Relaxed structures from a DFT study of P on Zr's site in Pb2ZrTiO6 (R3m)

They can include metastable forms and reference structures, such as a clean host or a free molecule. Learned potentials proposed many of the starting structures, and made any amorphous part.

A periodic cell (O36PPb12Ti6Zr5, charge +1), relaxed in r2SCAN:
60
Lattice="5.7339 -6.621 -4.7477 -2.867 8.2762 -4.7477 5.7339 6.621 4.7477" pbc="T T T"
O 4.406 2.456 -7.517
Ti 2.833 1.633 -6.162
O 4.333 5.712 -5.374
O 7.094 5.662 -5.415
O 5.589 -1.639 -5.312
O 2.805 3.327 -5.295
O 1.455 5.922 -5.311
O 4.225 0.807 -5.216
Pb 2.925 -1.475 -4.892
Pb 5.778 3.386 -4.784
Zr 8.631 5.094 -4
Zr 5.772 0.02 -3.867
Zr 2.892 4.98 -3.914
P -0.017 9.556 -3.43
O 7.243 -1.126 -2.912
O 5.875 1.751 -2.859
O 7.137 4.132 -2.935
O 1.287 4.21 -2.89
O 4.412 4.167 -2.857
O 2.791 6.776 -2.913
O 4.112 9.102 -2.903
O 7.308 9.12 -2.89
O 8.537 6.755 -2.837
O 4.228 -0.772 -2.743
O 1.551 -0.746 -2.728
O 1.273 9.073 -2.738
Pb 8.571 1.965 -2.589
Pb 5.776 -3.284 -2.48
Pb 0.134 6.43 -2.485
Pb 5.831 6.564 -2.45
Pb 2.914 1.709 -2.224
Ti 2.866 -1.831 -1.672
Ti 8.578 -1.539 -1.494
Ti -0.1 3.307 -1.527
Ti 5.831 3.353 -1.51
Ti 2.929 8.191 -1.442
O 1.31 2.58 -0.664
O 10.01 2.429 -0.568
O 7.28 2.549 -0.582
O 4.482 2.592 -0.604
O 5.896 5.046 -0.579
O 1.468 7.349 -0.553
O 4.321 7.424 -0.551
O 2.868 9.89 -0.567
O 8.58 -0.042 -0.518
O 7.154 7.479 -0.515
O 4.36 12.546 -0.503
Pb 5.586 0.032 -0.081
O 2.866 0.542 -0.052
Pb 2.804 4.588 -0.124
Pb 0.113 0.227 -0.035
Pb 5.76 9.857 -0.04
Zr 8.572 1.612 0.849
Zr 5.702 6.555 0.938
O 2.875 2.811 1.523
O 4.212 5.49 1.841
O 5.649 8.371 1.832
O 4.278 10.69 1.845
O 8.61 3.396 1.909
Pb 5.494 3.134 2.16

A periodic cell (O36PPb12Ti6Zr5, charge -1), relaxed in r2SCAN:
60
Lattice="5.7339 -6.621 -4.7477 -2.867 8.2762 -4.7477 5.7339 6.621 4.7477" pbc="T T T"
O 2.994 0.183 -7.621
O 4.437 2.564 -7.462
Ti 2.83 1.642 -6.162
O 5.626 -1.594 -5.372
O 1.431 5.706 -5.38
O 4.289 0.859 -5.252
O 2.874 3.305 -5.257
O 4.297 5.806 -5.294
O 7.148 5.792 -5.317
Pb 5.682 3.33 -4.804
Zr 5.768 0.004 -3.881
Zr 2.832 4.996 -3.904
Zr 8.585 5.096 -3.944
P -0.01 9.936 -3.41
O 7.239 -1.063 -2.916
O 4.269 -0.964 -2.904
O 5.789 1.764 -2.877
O 1.251 4.159 -2.921
O 4.391 4.242 -2.859
O 7.099 4.175 -2.908
O 2.696 6.804 -2.932
O 4.116 9.103 -2.892
O 7.352 9.123 -2.886
O 1.29 9.172 -2.76
Pb 5.72 -3.257 -2.458
Pb 8.681 1.835 -2.527
Pb 5.679 6.484 -2.468
Pb 0.022 6.675 -2.437
Pb 2.881 1.66 -2.145
Ti 2.867 -1.745 -1.589
Ti -0.08 3.39 -1.562
Ti 8.582 -1.598 -1.479
Ti 5.834 3.328 -1.538
Ti 2.884 8.25 -1.46
O 2.891 -0.164 -0.671
O 1.275 2.559 -0.676
O 8.603 -0.002 -0.6
O 7.229 2.527 -0.587
O 9.974 2.512 -0.596
O 4.43 2.581 -0.645
O 5.79 5.02 -0.618
O 1.416 7.429 -0.567
O 4.271 7.398 -0.596
O 7.152 7.459 -0.55
O 4.321 12.294 -0.618
O 2.838 9.892 -0.546
Pb 8.629 4.933 -0.071
Pb 5.715 9.963 -0.068
Pb 5.43 0.149 -0.031
Pb 0.3 0.268 0.003
Pb 2.896 4.637 -0.028
Zr 8.606 1.576 0.843
Zr 5.71 6.576 0.876
O 8.595 3.359 1.79
O 4.206 5.564 1.817
O 5.613 8.337 1.847
O 4.271 10.641 1.806
O 7.214 5.677 1.857
O 2.877 3.14 2.013
Pb 5.732 3.296 2.277

A periodic cell (O36PPb12Ti6Zr5, atomic moments summing to 0.7 μB), relaxed in r2SCAN:
60
Lattice="5.7339 -6.621 -4.7477 -2.867 8.2762 -4.7477 5.7339 6.621 4.7477" pbc="T T T"
O 4.468 2.573 -7.609
Ti 2.799 1.625 -6.169
O 5.657 -1.616 -5.359
O 1.438 5.734 -5.366
O 4.302 0.855 -5.305
O 2.892 3.309 -5.295
O 4.303 5.8 -5.317
O 7.138 5.775 -5.34
Pb 2.906 -1.681 -4.797
Pb 5.696 3.334 -4.757
Zr 5.766 0.012 -3.886
Zr 2.841 4.983 -3.912
Zr 8.576 5.076 -3.938
P 0.003 9.931 -3.363
O 7.245 -1.029 -2.914
O 4.258 -0.928 -2.891
O 5.762 1.77 -2.87
O 1.276 4.131 -2.907
O 7.091 4.161 -2.886
O 2.728 6.797 -2.931
O 8.7 6.805 -2.887
O 4.116 9.096 -2.891
O 7.361 9.122 -2.891
O 1.271 9.195 -2.865
O 4.392 4.224 -2.848
Pb 5.689 -3.25 -2.482
Pb 8.672 1.867 -2.515
Pb 5.688 6.465 -2.484
Pb -0.005 6.621 -2.453
Pb 2.882 1.653 -2.176
Ti 2.867 -1.688 -1.547
Ti 8.581 -1.571 -1.473
Ti -0.043 3.35 -1.536
Ti 5.792 3.306 -1.499
Ti 2.913 8.236 -1.459
O 2.889 -0.109 -0.615
O 8.605 -0.002 -0.574
O 1.308 2.519 -0.621
O 7.21 2.513 -0.568
O 9.978 2.497 -0.587
O 4.383 2.554 -0.601
O 5.764 5.015 -0.603
O 1.41 7.44 -0.595
O 4.269 7.391 -0.577
O 2.833 9.892 -0.56
O 4.318 12.324 -0.602
O 7.155 7.454 -0.537
Pb 5.517 0.103 -0.063
Pb 0.212 0.229 -0.054
Pb 2.886 4.715 -0.055
Pb 5.697 9.959 -0.049
Zr 8.602 1.598 0.877
Zr 5.712 6.582 0.897
O 8.602 3.375 1.822
O 4.201 5.569 1.826
O 4.288 10.666 1.828
O 2.865 3.116 1.884
O 7.211 5.689 1.887
O 5.616 8.34 1.868
Pb 5.78 3.309 2.268

A periodic cell (O36PPb12Ti6Zr5, charge -1), relaxed in r2SCAN:
60
Lattice="5.7339 -6.621 -4.7477 -2.867 8.2762 -4.7477 5.7339 6.621 4.7477" pbc="T T T"
O 4.245 2.731 -7.747
O 3.062 0.18 -7.592
Ti 2.754 1.6 -6.323
O 4.548 0.957 -5.376
O 7.158 5.834 -5.263
Pb 5.534 3.179 -5.212
O 3.035 3.259 -5.177
O 1.459 5.976 -5.159
O 1.679 0.745 -5.127
O -1.256 5.769 -5.124
O 4.546 -4.175 -5.039
O 4.352 5.941 -5.021
O 5.979 -1.828 -4.925
Zr 8.557 4.985 -4.097
Zr 5.718 -0.005 -3.96
Zr 2.789 4.93 -3.988
O 6.021 1.967 -3.157
Pb 5.698 -3.449 -2.905
Pb -0.183 6.657 -2.884
O 2.98 -3.115 -2.795
O 8.268 -2.836 -2.804
Pb 8.451 1.57 -2.828
O 0.092 1.797 -2.8
O 4.461 4.246 -2.796
Pb 5.511 6.524 -2.843
Pb 2.707 1.556 -2.696
O 1.537 -0.657 -2.568
O -1.343 4.228 -2.564
O 1.488 4.154 -2.575
O 7.27 4.39 -2.64
O 3.034 6.614 -2.645
O 4.239 9.191 -2.624
O 7.197 9.164 -2.574
O 4.272 -0.527 -2.547
O 7.069 -0.472 -2.357
O 1.382 8.829 -2.22
Ti 5.744 3.324 -1.748
Ti 2.802 -1.74 -1.621
Ti -0.09 3.28 -1.642
Ti 8.462 -1.59 -1.52
Ti 2.875 8.134 -1.5
O 4.598 2.246 -0.878
O 7.34 2.553 -0.595
Pb 8.364 4.804 -0.598
Pb 5.543 -0.113 -0.516
O 1.626 2.219 -0.491
Pb 2.644 4.861 -0.493
O 4.579 7.517 -0.479
Pb 5.48 9.7 -0.464
O 5.842 4.84 -0.359
O 8.756 -0.017 -0.215
O 1.841 7.121 -0.171
O 3.031 9.764 -0.191
O 2.744 0.004 -0.08
P 2.442 1.404 0.605
Zr 8.487 1.679 0.839
Zr 5.711 6.473 0.844
Pb 4.65 2.691 1.524
O 4.217 5.964 2.102
Pb 5.428 6.55 4.266

A periodic cell (O36PPb12Ti6Zr5, charge +1), relaxed in HSE06:
60
Lattice="5.7339 -6.621 -4.7477 -2.867 8.2762 -4.7477 5.7339 6.621 4.7477" pbc="T T T"
O 4.407 2.449 -7.523
Ti 2.834 1.632 -6.142
O 4.327 5.74 -5.381
O 7.095 5.682 -5.413
O 5.591 -1.632 -5.327
O 2.822 3.319 -5.305
O 1.446 5.906 -5.34
O 4.215 0.808 -5.226
Pb 2.938 -1.466 -4.86
Pb 5.769 3.371 -4.75
Zr 8.627 5.095 -3.984
Zr 5.777 0.011 -3.856
Zr 2.889 4.979 -3.91
P -0.014 9.564 -3.432
O 7.246 -1.118 -2.913
O 5.862 1.745 -2.878
O 7.143 4.126 -2.947
O 1.289 4.21 -2.911
O 4.411 4.174 -2.885
O 2.791 6.77 -2.92
O 8.548 6.758 -2.853
O 4.121 9.092 -2.918
O 7.298 9.119 -2.906
O 4.224 -0.806 -2.791
O 1.281 9.068 -2.747
Pb 8.577 1.973 -2.56
Pb 0.135 6.432 -2.451
Pb 5.791 -3.275 -2.449
Pb 5.817 6.55 -2.426
Pb 2.913 1.734 -2.192
Ti 2.858 -1.868 -1.682
Ti 8.582 -1.527 -1.477
Ti -0.103 3.312 -1.515
Ti 5.837 3.356 -1.5
Ti 2.931 8.182 -1.423
O 1.292 2.6 -0.687
O 10.001 2.447 -0.578
O 7.271 2.54 -0.595
O 4.484 2.624 -0.64
O 5.891 5.049 -0.591
O 1.473 7.351 -0.558
O 4.313 7.42 -0.562
O 2.866 9.879 -0.586
O 8.586 -0.043 -0.529
O 7.162 7.483 -0.527
O 4.348 12.51 -0.539
O 2.869 0.569 -0.063
Pb 2.819 4.62 -0.091
Pb 5.604 0.023 -0.028
Pb 0.098 0.221 0.009
Pb 5.752 9.863 -0.006
Zr 8.57 1.612 0.844
Zr 5.708 6.543 0.946
O 2.876 2.819 1.51
O 4.207 5.498 1.835
O 5.642 8.359 1.825
O 4.282 10.691 1.829
O 8.601 3.386 1.902
O 7.285 5.848 1.991
Pb 5.51 3.141 2.219

A periodic cell (O36PPb12Ti6Zr5, net moment 1 μB), relaxed in HSE06:
60
Lattice="5.7339 -6.621 -4.7477 -2.867 8.2762 -4.7477 5.7339 6.621 4.7477" pbc="T T T"
O 4.466 2.57 -7.621
Ti 2.788 1.622 -6.145
O 5.66 -1.62 -5.369
O 1.436 5.739 -5.377
O 4.284 0.85 -5.312
O 2.877 3.3 -5.302
O 4.299 5.822 -5.331
O 7.139 5.797 -5.344
Pb 2.909 -1.679 -4.763
Pb 5.699 3.33 -4.741
Zr 5.769 0.007 -3.878
Zr 2.838 4.987 -3.908
Zr 8.579 5.082 -3.93
P 0.003 9.93 -3.381
O 7.246 -1.023 -2.921
O 4.261 -0.937 -2.908
O 5.775 1.767 -2.894
O 1.278 4.139 -2.916
O 4.397 4.229 -2.882
O 7.092 4.16 -2.908
O 2.735 6.791 -2.937
O 8.687 6.802 -2.891
O 4.119 9.094 -2.902
O 7.351 9.122 -2.897
O 1.271 9.191 -2.875
Pb 8.675 1.874 -2.496
Pb 5.69 6.458 -2.462
Pb 5.687 -3.248 -2.45
Pb -0.006 6.618 -2.418
Pb 2.886 1.66 -2.159
Ti 2.865 -1.694 -1.536
Ti 8.582 -1.559 -1.452
Ti 5.803 3.309 -1.495
Ti -0.045 3.354 -1.524
Ti 2.919 8.231 -1.441
O 2.885 -0.134 -0.65
O 8.603 -0.004 -0.577
O 1.286 2.527 -0.649
O 7.209 2.515 -0.586
O 9.98 2.502 -0.599
O 4.41 2.57 -0.634
O 5.766 5.01 -0.615
O 1.424 7.43 -0.6
O 4.263 7.392 -0.586
O 2.843 9.879 -0.576
O 4.313 12.328 -0.612
O 7.155 7.453 -0.542
Pb 5.542 0.09 -0.024
Pb 0.186 0.221 -0.013
Pb 2.886 4.742 -0.018
Pb 5.7 9.954 -0.012
Zr 8.601 1.604 0.882
Zr 5.711 6.574 0.903
O 8.598 3.371 1.815
O 4.2 5.575 1.822
O 4.29 10.674 1.818
O 2.864 3.116 1.877
O 7.205 5.672 1.868
O 5.61 8.336 1.851
Pb 5.786 3.312 2.301

A periodic cell (O36PPb12Ti6Zr5, charge -1), relaxed in HSE06:
60
Lattice="5.7339 -6.621 -4.7477 -2.867 8.2762 -4.7477 5.7339 6.621 4.7477" pbc="T T T"
O 2.984 0.182 -7.627
O 4.444 2.571 -7.477
Ti 2.828 1.643 -6.138
O 5.633 -1.596 -5.384
O 1.436 5.7 -5.397
O 4.282 0.855 -5.268
O 2.869 3.3 -5.269
O 4.296 5.819 -5.31
O 7.148 5.808 -5.329
Pb 2.9 -1.682 -4.782
Pb 5.686 3.33 -4.775
Zr 5.769 0.003 -3.87
Zr 2.833 4.996 -3.897
Zr 8.582 5.099 -3.936
P -0.012 9.935 -3.43
O 7.238 -1.051 -2.92
O 4.271 -0.973 -2.923
O 5.798 1.763 -2.897
O 1.25 4.162 -2.938
O 4.397 4.246 -2.884
O 7.099 4.175 -2.928
O 2.702 6.8 -2.937
O 4.12 9.1 -2.906
O 7.344 9.125 -2.896
O 1.275 9.176 -2.772
Pb 8.684 1.836 -2.507
Pb 5.684 6.496 -2.45
Pb 5.727 -3.254 -2.437
Pb 0.02 6.679 -2.411
Pb 2.883 1.66 -2.082
Ti 2.867 -1.76 -1.576
Ti -0.092 3.398 -1.558
Ti 8.58 -1.591 -1.457
Ti 5.849 3.334 -1.532
Ti 2.886 8.248 -1.443
O 2.894 -0.209 -0.693
O 1.237 2.574 -0.703
O 4.468 2.604 -0.666
O 8.603 -0.009 -0.602
O 7.232 2.526 -0.605
O 9.968 2.509 -0.618
O 5.794 5.027 -0.636
O 1.423 7.426 -0.577
O 4.263 7.397 -0.608
O 7.16 7.463 -0.557
O 2.839 9.88 -0.565
O 4.311 12.292 -0.633
Pb 5.441 0.146 0.016
Pb 0.289 0.272 0.046
Pb 2.893 4.647 0.02
Pb 5.714 9.947 -0.032
Zr 8.604 1.582 0.851
Zr 5.714 6.571 0.886
O 8.595 3.353 1.778
O 4.206 5.566 1.812
O 7.207 5.659 1.841
O 5.598 8.332 1.825
O 4.274 10.656 1.793
O 2.874 3.125 2.003
Pb 5.733 3.292 2.301

A periodic cell (O36PPb12Ti6Zr5, net moment 1 μB), relaxed in HSE06:
60
Lattice="5.7339 -6.621 -4.7477 -2.867 8.2762 -4.7477 5.7339 6.621 4.7477" pbc="T T T"
O 4.411 2.378 -7.56
Ti 2.841 1.621 -6.13
O 7.054 5.673 -5.375
O 4.323 5.751 -5.382
O 5.633 -1.645 -5.343
O 2.837 3.311 -5.303
O 1.488 5.896 -5.309
O 4.235 0.808 -5.242
Pb 5.782 3.385 -4.785
Pb 5.77 -6.418 -4.723
Pb 2.958 -1.53 -4.738
Zr 5.821 0.009 -3.866
Zr 2.897 4.985 -3.92
Zr 8.608 5.102 -3.936
P -0.018 9.505 -3.476
O 7.275 -1.114 -2.91
O 4.297 -0.84 -2.859
O 5.884 1.743 -2.897
O 7.12 4.103 -2.932
O 1.298 4.191 -2.924
O 4.428 4.172 -2.901
O 2.839 6.766 -2.918
O 4.117 9.111 -2.898
O 7.303 9.142 -2.898
O 8.513 6.777 -2.844
O 1.27 8.99 -2.801
Pb 8.574 1.96 -2.537
Pb 5.716 -3.212 -2.431
Pb 0.135 6.438 -2.428
Pb 5.796 6.561 -2.411
Pb 2.84 11.54 -2.398
Pb 2.901 1.715 -2.241
Ti 2.872 -1.708 -1.571
Ti 8.585 -1.513 -1.457
Ti -0.091 3.311 -1.531
Ti 5.83 3.355 -1.515
Ti 2.929 8.196 -1.434
O 1.304 2.569 -0.732
O 4.447 2.599 -0.707
O 7.245 2.521 -0.595
O 10 2.454 -0.584
O 5.835 5.04 -0.589
O 1.468 7.34 -0.599
O 4.308 7.436 -0.565
O 2.816 9.857 -0.568
O 4.177 12.448 -0.583
O 8.588 -0.031 -0.505
O 7.144 7.502 -0.526
O 2.855 0.502 -0.116
Pb 2.87 4.529 -0.074
Pb 5.66 0.056 -0.003
Pb 5.754 9.904 -0.017
Zr 8.577 1.693 0.891
Zr 5.69 6.562 0.932
O 2.855 2.751 1.465
O 5.62 8.383 1.802
O 4.287 10.698 1.831
O 8.585 3.42 1.869
O 4.223 5.512 1.871
O 7.265 5.888 1.966

A periodic cell (O36PPb12Ti6Zr5, charge -1), relaxed in HSE06:
60
Lattice="5.7339 -6.621 -4.7477 -2.867 8.2762 -4.7477 5.7339 6.621 4.7477" pbc="T T T"
O 4.269 2.713 -7.761
O 3.069 0.175 -7.563
O 1.515 2.552 -7.365
Ti 2.734 1.603 -6.312
O 4.549 0.966 -5.363
Pb 5.501 3.163 -5.164
O 3.055 3.289 -5.202
O 7.142 5.865 -5.209
O 1.465 5.981 -5.154
O 4.546 -4.143 -5.058
O 1.667 0.796 -5.138
O -1.266 5.804 -5.13
O 4.329 5.998 -5.013
O 5.994 -1.808 -4.947
Zr 8.552 4.992 -4.096
Zr 5.71 -0.015 -3.953
Zr 2.779 4.934 -3.982
O 6.021 1.953 -3.136
Pb 5.694 -3.501 -2.92
O 4.51 4.244 -2.857
Pb -0.242 6.689 -2.874
O 2.984 -3.14 -2.766
Pb 8.417 1.554 -2.819
O 0.109 1.788 -2.774
Pb 5.471 6.52 -2.818
O 8.276 -2.852 -2.749
Pb 2.677 1.524 -2.674
O 1.563 -0.679 -2.599
O 1.519 4.136 -2.572
O -1.307 4.226 -2.592
O 7.31 4.339 -2.649
O 3.052 6.583 -2.601
O 4.285 9.134 -2.619
O 4.293 -0.544 -2.545
O 7.09 -0.473 -2.372
O 1.423 8.82 -2.25
Ti -0.107 3.286 -1.66
Ti 5.731 3.331 -1.738
Ti 2.789 -1.773 -1.631
Ti 8.458 -1.605 -1.508
Ti 2.858 8.13 -1.502
O 4.591 2.302 -0.886
O 7.341 2.568 -0.57
Pb 8.333 4.781 -0.614
Pb 5.539 -0.16 -0.543
O 1.63 2.24 -0.48
Pb 2.608 4.881 -0.506
O 5.859 4.888 -0.415
O 4.568 7.52 -0.443
Pb 5.442 9.674 -0.45
O 8.766 0.023 -0.251
O 1.834 7.144 -0.173
O 3.048 9.786 -0.213
O 2.764 0.026 -0.115
P 2.447 1.403 0.592
Zr 8.479 1.672 0.847
Zr 5.702 6.468 0.863
Pb 4.641 2.684 1.518
O 4.237 5.946 2.107
Pb 5.379 6.549 4.282

A periodic cell (O36PPb12Ti6Zr5, charge +1), relaxed in DD-RSH-CAM:
60
Lattice="5.7339 -6.621 -4.7477 -2.867 8.2762 -4.7477 5.7339 6.621 4.7477" pbc="T T T"
O 4.42 2.446 -7.513
Ti 2.844 1.63 -6.139
O 7.094 5.69 -5.407
O 4.319 5.764 -5.383
O 1.434 5.885 -5.361
O 5.603 -1.631 -5.344
O 2.836 3.315 -5.313
O 4.216 0.797 -5.231
Pb 2.95 -1.443 -4.846
Pb 5.764 3.371 -4.733
Zr 8.629 5.104 -3.977
Zr 2.887 4.975 -3.917
Zr 5.78 0.009 -3.847
P -0.013 9.562 -3.419
O 7.254 -1.11 -2.904
O 5.856 1.751 -2.892
O 7.148 4.123 -2.949
O 1.288 4.204 -2.929
O 4.42 4.187 -2.902
O 2.779 6.771 -2.927
O 8.569 6.77 -2.866
O 4.114 9.083 -2.932
O 7.314 9.119 -2.925
O 4.221 -0.848 -2.822
O 1.272 9.062 -2.744
Pb 8.58 1.977 -2.541
Pb 2.65 11.42 -2.483
Pb 5.789 -3.265 -2.42
Pb 0.143 6.437 -2.422
Pb 5.807 6.564 -2.396
Pb 2.909 1.756 -2.143
Ti 2.847 -1.897 -1.7
Ti 8.586 -1.518 -1.466
Ti -0.107 3.317 -1.525
Ti 5.841 3.365 -1.506
Ti 2.925 8.177 -1.42
O 1.285 2.62 -0.699
O 4.476 2.654 -0.666
O 7.258 2.531 -0.603
O 9.998 2.455 -0.592
O 5.877 5.053 -0.601
O 1.47 7.349 -0.562
O 4.307 7.42 -0.57
O 2.854 9.869 -0.599
O 4.342 12.472 -0.567
O 8.592 -0.033 -0.529
O 7.172 7.477 -0.539
Pb 2.821 4.606 -0.06
Pb 5.603 0.026 0.002
Pb 0.101 0.233 0.03
O 2.866 0.601 -0.047
Pb 5.753 9.851 0.002
Zr 8.572 1.611 0.839
Zr 5.705 6.542 0.952
O 2.879 2.803 1.519
O 4.202 5.506 1.845
O 5.645 8.36 1.815
O 4.288 10.688 1.814
O 8.596 3.37 1.89
O 7.287 5.815 1.963

A periodic cell (O36PPb12Ti6Zr5, net moment 1 μB), relaxed in DD-RSH-CAM:
60
Lattice="5.7339 -6.621 -4.7477 -2.867 8.2762 -4.7477 5.7339 6.621 4.7477" pbc="T T T"
O 4.472 2.577 -7.628
Ti 2.785 1.62 -6.145
O 5.666 -1.619 -5.374
O 1.437 5.739 -5.385
O 4.284 0.854 -5.323
O 2.877 3.296 -5.312
O 4.299 5.824 -5.341
O 7.134 5.796 -5.345
Pb 2.909 -1.681 -4.753
Pb 5.699 3.327 -4.713
Zr 5.772 0.007 -3.877
Zr 2.832 4.985 -3.905
Zr 8.579 5.086 -3.922
P 0.004 9.931 -3.35
O 7.254 -1.016 -2.924
O 4.263 -0.942 -2.922
O 5.776 1.766 -2.903
O 1.277 4.137 -2.925
O 4.398 4.227 -2.899
O 7.094 4.157 -2.913
O 2.741 6.794 -2.943
O 8.683 6.808 -2.895
O 4.119 9.088 -2.91
O 7.351 9.121 -2.905
O 1.266 9.192 -2.881
Pb 8.672 1.879 -2.468
Pb 5.687 -3.244 -2.426
Pb 5.684 6.447 -2.44
Pb -0.004 6.611 -2.394
Pb 2.882 1.661 -2.128
Ti 2.863 -1.695 -1.54
Ti 5.803 3.309 -1.5
Ti -0.045 3.357 -1.531
Ti 8.583 -1.553 -1.449
Ti 2.922 8.225 -1.441
O 2.884 -0.14 -0.667
O 1.28 2.528 -0.662
O 4.413 2.569 -0.654
O 8.605 -0.006 -0.574
O 7.209 2.514 -0.594
O 9.983 2.504 -0.607
O 5.759 5.01 -0.622
O 1.426 7.43 -0.609
O 4.264 7.39 -0.592
O 2.843 9.873 -0.587
O 4.307 12.328 -0.619
O 7.156 7.456 -0.548
Pb 5.545 0.085 -0.005
Pb 0.181 0.228 0.005
Pb 2.886 4.748 -0.001
Pb 5.7 9.954 0.009
Zr 8.599 1.611 0.881
Zr 5.713 6.57 0.903
O 8.598 3.371 1.813
O 4.194 5.582 1.822
O 5.61 8.336 1.834
O 4.292 10.678 1.813
O 2.868 3.111 1.871
O 7.208 5.669 1.855
Pb 5.783 3.309 2.322

A periodic cell (O36PPb12Ti6Zr5, charge -1), relaxed in DD-RSH-CAM:
60
Lattice="5.7339 -6.621 -4.7477 -2.867 8.2762 -4.7477 5.7339 6.621 4.7477" pbc="T T T"
O 2.977 0.19 -7.635
O 4.455 2.579 -7.497
Ti 2.826 1.643 -6.139
O 5.634 -1.588 -5.391
O 1.438 5.687 -5.405
O 4.283 0.858 -5.281
O 2.875 3.297 -5.278
O 4.293 5.823 -5.325
O 7.146 5.804 -5.335
Pb 2.904 -1.673 -4.762
Pb 5.687 3.331 -4.754
Zr 5.766 0.005 -3.865
Zr 2.828 4.988 -3.896
Zr 8.587 5.104 -3.933
P -0.01 9.932 -3.429
O 4.273 -0.979 -2.931
O 7.249 -1.042 -2.925
O 5.8 1.767 -2.905
O 1.252 4.157 -2.939
O 7.108 4.173 -2.934
O 4.403 4.251 -2.9
O 2.706 6.8 -2.943
O 4.112 9.094 -2.921
O 7.35 9.127 -2.911
O 1.262 9.178 -2.787
Pb 8.684 1.837 -2.489
Pb 5.729 -3.253 -2.419
Pb 5.677 6.496 -2.438
Pb 0.015 6.681 -2.393
Pb 2.881 1.66 -1.988
Ti 2.863 -1.768 -1.578
Ti -0.096 3.406 -1.561
Ti 8.581 -1.589 -1.456
Ti 5.857 3.338 -1.539
Ti 2.886 8.241 -1.443
O 2.897 -0.24 -0.689
O 1.209 2.577 -0.697
O 4.49 2.624 -0.665
O 8.606 -0.015 -0.604
O 7.241 2.528 -0.619
O 9.96 2.512 -0.63
O 5.8 5.039 -0.648
O 1.423 7.42 -0.586
O 4.26 7.391 -0.62
O 7.164 7.472 -0.563
O 2.839 9.872 -0.577
O 4.303 12.283 -0.644
Pb 5.454 0.134 0.043
Pb 2.89 4.659 0.048
Pb 5.713 9.933 -0.011
Pb 0.269 0.28 0.069
Zr 8.599 1.59 0.848
Zr 5.72 6.569 0.888
O 8.595 3.351 1.776
O 4.202 5.57 1.806
O 7.209 5.655 1.832
O 5.592 8.336 1.806
O 4.281 10.672 1.791
O 2.875 3.114 1.982
Pb 5.726 3.278 2.321

A periodic cell (O36PPb12Ti6Zr5, net moment 1 μB), relaxed in DD-RSH-CAM:
60
Lattice="5.7339 -6.621 -4.7477 -2.867 8.2762 -4.7477 5.7339 6.621 4.7477" pbc="T T T"
O 4.422 2.372 -7.56
Ti 2.847 1.621 -6.128
O 5.637 -1.647 -5.354
O 7.062 5.687 -5.371
O 4.322 5.763 -5.382
O 2.852 3.308 -5.312
O 1.496 5.873 -5.326
O 4.235 0.805 -5.249
Pb 5.78 3.391 -4.766
Pb 5.771 -6.404 -4.704
Pb 2.96 -1.523 -4.721
Zr 5.822 0.009 -3.861
Zr 2.895 4.985 -3.918
Zr 8.61 5.106 -3.924
P -0.018 9.497 -3.473
O 7.277 -1.105 -2.895
O 4.296 -0.854 -2.875
O 5.882 1.748 -2.908
O 7.125 4.103 -2.932
O 1.296 4.187 -2.939
O 4.437 4.18 -2.918
O 2.833 6.767 -2.922
O 8.528 6.785 -2.852
O 4.112 9.105 -2.908
O 7.311 9.142 -2.914
O 1.259 8.98 -2.802
Pb 8.573 1.965 -2.516
Pb 5.722 -3.211 -2.41
Pb 0.14 6.446 -2.395
Pb 5.788 6.575 -2.387
Pb 2.835 11.536 -2.372
Pb 2.896 1.735 -2.198
Ti 2.866 -1.736 -1.583
Ti -0.097 3.316 -1.539
Ti 5.83 3.365 -1.526
Ti 8.588 -1.508 -1.447
Ti 2.924 8.192 -1.432
O 1.296 2.588 -0.744
O 4.443 2.628 -0.728
O 7.237 2.523 -0.606
O 9.997 2.461 -0.598
O 5.828 5.044 -0.601
O 1.468 7.344 -0.599
O 4.308 7.441 -0.574
O 2.808 9.852 -0.586
O 4.175 12.414 -0.587
O 8.588 -0.024 -0.514
O 7.152 7.498 -0.536
O 2.854 0.523 -0.11
Pb 2.865 4.511 -0.053
Pb 5.656 0.06 0.025
Pb 5.755 9.889 -0.001
Zr 8.577 1.688 0.881
Zr 5.687 6.56 0.937
O 2.858 2.73 1.46
O 8.588 3.407 1.848
O 5.623 8.381 1.795
O 4.29 10.693 1.823
O 4.215 5.519 1.877
O 7.258 5.857 1.947

A periodic cell (O36PPb12Ti6Zr5, charge -1), relaxed in DD-RSH-CAM:
60
Lattice="5.7339 -6.621 -4.7477 -2.867 8.2762 -4.7477 5.7339 6.621 4.7477" pbc="T T T"
O 4.329 2.61 -7.755
O 3.056 0.131 -7.482
O 1.571 2.569 -7.392
Ti 2.738 1.592 -6.302
O 4.511 0.99 -5.312
Pb 5.489 3.136 -5.152
O 3.087 3.332 -5.241
O 4.516 -4.082 -5.06
O 1.64 0.866 -5.11
O -1.272 5.861 -5.1
O 7.127 5.921 -5.124
O 1.454 6.018 -5.095
O 5.989 -1.762 -5.033
O 4.294 6.107 -4.955
Zr 8.551 4.987 -4.104
Zr 5.695 -0.033 -3.967
Zr 2.799 4.938 -3.998
O 6.007 1.91 -3.074
Pb 5.679 -3.577 -2.946
O 4.565 4.245 -2.936
Pb 5.477 6.511 -2.854
Pb -0.271 6.691 -2.924
Pb 8.385 1.537 -2.848
O 2.989 -3.184 -2.701
Pb 2.608 1.524 -2.652
O 0.151 1.75 -2.693
O -1.26 4.206 -2.652
O 7.357 4.273 -2.656
O 8.301 -2.954 -2.573
O 1.579 -0.724 -2.643
O 4.313 -0.62 -2.551
O 1.574 4.092 -2.567
O 4.353 9.069 -2.601
O 3.077 6.507 -2.499
O 7.116 -0.519 -2.421
O 1.5 8.78 -2.354
Ti 5.732 3.323 -1.762
Ti 2.791 -1.766 -1.638
Ti -0.102 3.299 -1.65
Ti 8.457 -1.591 -1.506
Ti 2.865 8.136 -1.496
O 4.538 2.43 -0.878
Pb 5.532 -0.177 -0.585
Pb 8.314 4.776 -0.642
Pb 2.601 4.924 -0.583
O 7.304 2.594 -0.526
O 5.88 4.945 -0.475
Pb 5.431 9.665 -0.463
O 1.565 2.283 -0.379
O 8.776 0.072 -0.286
O 4.527 7.557 -0.348
O 3.045 9.818 -0.278
O 2.758 0.092 -0.221
O 1.792 7.213 -0.179
P 2.434 1.398 0.586
Zr 8.465 1.683 0.835
Zr 5.696 6.455 0.849
Pb 4.607 2.672 1.5
O 4.259 5.904 2.127
Pb 5.349 6.551 4.242
